Relaxed structures: Co3Ni2Si10

Shear strain was applied to Co3Ni2Si10 between [001] and [100]. The strain is the decrease of the right angle between them, in hundredths of a radian. Indices refer to the conventional cell of the ordered crystal (Immm). On the cubic axes of the simpler crystal in which Co and Ni aren't told apart, [001] is of the type <110> and [100] is of the type <110>. Only the atoms relaxed in the strained cells.

Co3Ni2Si10 (Immm), relaxed in PBE (VASP):
{"group": "Immm", "cell": {"a": 3.797, "b": 5.38, "c": 19.009}, "sites": [["Co", "2c", 0, 0, 0.5], ["Co", "4i", 0, 0, 0.3002], ["Ni", "4i", 0, 0, 0.0995], ["Si", "4g", 0, 0.2544, 0], ["Si", "8l", 0, 0.2461, 0.3996], ["Si", "8l", 0, 0.2515, 0.2012]]}

Co3Ni2Si10 (Immm), +1.2% shear strain between [001] and [100], relaxed in PBE (VASP):
{"group": "C2/m", "cell": {"a": 19.341, "b": 5.379, "c": 3.797, "beta": 100.63}, "sites": [["Co", "2d", 0, 0.5, 0.5], ["Co", "4i", 0.1998, 0.5, 0.7005], ["Ni", "4i", 0.0995, 0, 0.0998], ["Si", "4g", 0, 0.2544, 0], ["Si", "8j", 0.1004, 0.2539, 0.6005], ["Si", "8j", 0.2012, 0.2515, 0.2018]]}

Co3Ni2Si10 (Immm), +2.4% shear strain between [001] and [100], relaxed in PBE (VASP):
{"group": "C2/m", "cell": {"a": 19.297, "b": 5.379, "c": 3.797, "beta": 99.97}, "sites": [["Co", "2d", 0, 0.5, 0.5], ["Co", "4i", 0.1998, 0.5, 0.7011], ["Ni", "4i", 0.0995, 0, 0.1], ["Si", "4g", 0, 0.2544, 0], ["Si", "8j", 0.1004, 0.2539, 0.6007], ["Si", "8j", 0.2012, 0.2516, 0.2023]]}

Co3Ni2Si10 (Immm), +3.6% shear strain between [001] and [100], relaxed in PBE (VASP):
{"group": "C2/m", "cell": {"a": 19.254, "b": 5.379, "c": 3.797, "beta": 99.31}, "sites": [["Co", "2d", 0, 0.5, 0.5], ["Co", "4i", 0.1998, 0.5, 0.7018], ["Ni", "4i", 0.0995, 0, 0.1003], ["Si", "4g", 0, 0.2544, 0], ["Si", "8j", 0.1004, 0.2539, 0.6009], ["Si", "8j", 0.2012, 0.2516, 0.2029]]}
